Relaxed structures: SnSi3O8

In SnSi3O8, every Sn atom was replaced by Ti, Ge or Zr. Each began in the structure of SnSi3O8, and the atoms and the lattice relaxed within its symmetry.

SnSi3O8 (Cmmm), relaxed in TM (VASP):
{"group": "Cmmm", "cell": {"a": 6.036, "b": 6.226, "c": 5.681}, "sites": [["O", "4i", 0, 0.1746, 0], ["O", "4j", 0, 0.1949, 0.5], ["O", "8o", 0.2047, 0.5, 0.2779], ["Si", "2c", 0, 0.5, 0.5], ["Si", "4k", 0, 0, 0.2616], ["Sn", "2b", 0, 0.5, 0]]}

TiSi3O8 (Cmmm), relaxed in PBEsol (VASP):
{"group": "Cmmm", "cell": {"a": 6.026, "b": 6.122, "c": 5.519}, "sites": [["O", "4i", 0, 0.1821, 0], ["O", "4j", 0, 0.1949, 0.5], ["O", "8o", 0.2008, 0.5, 0.2672], ["Si", "2c", 0, 0.5, 0.5], ["Si", "4k", 0, 0, 0.2554], ["Ti", "2b", 0, 0.5, 0]]}

TiSi3O8 (Cmmm), relaxed in TM (VASP):
{"group": "Cmmm", "cell": {"a": 6.028, "b": 6.134, "c": 5.535}, "sites": [["O", "4i", 0, 0.1814, 0], ["O", "4j", 0, 0.1952, 0.5], ["O", "8o", 0.2015, 0.5, 0.2684], ["Si", "2c", 0, 0.5, 0.5], ["Si", "4k", 0, 0, 0.2561], ["Ti", "2b", 0, 0.5, 0]]}

GeSi3O8 (Cmmm), relaxed in TM (VASP):
{"group": "Cmmm", "cell": {"a": 5.986, "b": 6.034, "c": 5.479}, "sites": [["Ge", "2b", 0, 0.5, 0], ["O", "4i", 0, 0.1856, 0], ["O", "4j", 0, 0.1943, 0.5], ["O", "8o", 0.1987, 0.5, 0.2619], ["Si", "2c", 0, 0.5, 0.5], ["Si", "4k", 0, 0, 0.2543]]}

ZrSi3O8 (Cmmm), relaxed in TM (VASP):
{"group": "Cmmm", "cell": {"a": 6.021, "b": 6.309, "c": 5.74}, "sites": [["O", "4i", 0, 0.1734, 0], ["O", "4j", 0, 0.1955, 0.5], ["O", "8o", 0.2055, 0.5, 0.2814], ["Si", "2c", 0, 0.5, 0.5], ["Si", "4k", 0, 0, 0.2636], ["Zr", "2b", 0, 0.5, 0]]}

GeSi3O8 (Cmmm), held on the lattice of SnSi3O8, relaxed in PBEsol (VASP):
{"group": "Cmmm", "cell": {"a": 6.039, "b": 6.222, "c": 5.673}, "sites": [["Ge", "2b", 0, 0.5, 0], ["O", "4i", 0, 0.1836, 0], ["O", "4j", 0, 0.1912, 0.5], ["O", "8o", 0.1965, 0.5, 0.2618], ["Si", "2c", 0, 0.5, 0.5], ["Si", "4k", 0, 0, 0.2546]]}

GeSi3O8 (Cmmm), held on the lattice of SnSi3O8, relaxed in TM (VASP):
{"group": "Cmmm", "cell": {"a": 6.037, "b": 6.226, "c": 5.681}, "sites": [["Ge", "2b", 0, 0.5, 0], ["O", "4i", 0, 0.1836, 0], ["O", "4j", 0, 0.1916, 0.5], ["O", "8o", 0.1969, 0.5, 0.2623], ["Si", "2c", 0, 0.5, 0.5], ["Si", "4k", 0, 0, 0.2549]]}
